Relaxed structures: NbMo3S7Se

Hydrostatic pressure was applied to NbMo3S7Se. The atoms and the lattice relaxed at each pressure.

NbMo3S7Se (P3m1), at 2 GPa, relaxed in PBE+D3(BJ) (VASP):
{"group": "P3m1", "cell": {"a": 3.182, "c": 23.583}, "sites": [["Mo", "1a", 0, 0, 0.624], ["Mo", "1c", "2/3", "1/3", 0.3762], ["Mo", "1c", "2/3", "1/3", 0.8698], ["Nb", "1a", 0, 0, 0.1273], ["S", "1a", 0, 0, 0.3105], ["S", "1a", 0, 0, 0.4417], ["S", "1a", 0, 0, 0.8051], ["S", "1c", "2/3", "1/3", 0.0594], ["S", "1c", "2/3", "1/3", 0.1952], ["S", "1c", "2/3", "1/3", 0.5584], ["S", "1c", "2/3", "1/3", 0.6896], ["Se", "1a", 0, 0, 0.9428]]}

NbMo3S7Se (P3m1), at 4 GPa, relaxed in PBE+D3(BJ) (VASP):
{"group": "P3m1", "cell": {"a": 3.165, "c": 23.229}, "sites": [["Mo", "1a", 0, 0, 0.624], ["Mo", "1c", "2/3", "1/3", 0.3761], ["Mo", "1c", "2/3", "1/3", 0.8698], ["Nb", "1a", 0, 0, 0.1274], ["S", "1a", 0, 0, 0.3094], ["S", "1a", 0, 0, 0.4427], ["S", "1a", 0, 0, 0.804], ["S", "1c", "2/3", "1/3", 0.0584], ["S", "1c", "2/3", "1/3", 0.1964], ["S", "1c", "2/3", "1/3", 0.5573], ["S", "1c", "2/3", "1/3", 0.6906], ["Se", "1a", 0, 0, 0.944]]}

NbMo3S7Se (P3m1), at 8 GPa, relaxed in PBE+D3(BJ) (VASP):
{"group": "P3m1", "cell": {"a": 3.133, "c": 22.723}, "sites": [["Mo", "1a", 0, 0, 0.6238], ["Mo", "1c", "2/3", "1/3", 0.376], ["Mo", "1c", "2/3", "1/3", 0.8697], ["Nb", "1a", 0, 0, 0.1277], ["S", "1a", 0, 0, 0.3077], ["S", "1a", 0, 0, 0.4442], ["S", "1a", 0, 0, 0.8024], ["S", "1c", "2/3", "1/3", 0.057], ["S", "1c", "2/3", "1/3", 0.1983], ["S", "1c", "2/3", "1/3", 0.5555], ["S", "1c", "2/3", "1/3", 0.692], ["Se", "1a", 0, 0, 0.9457]]}
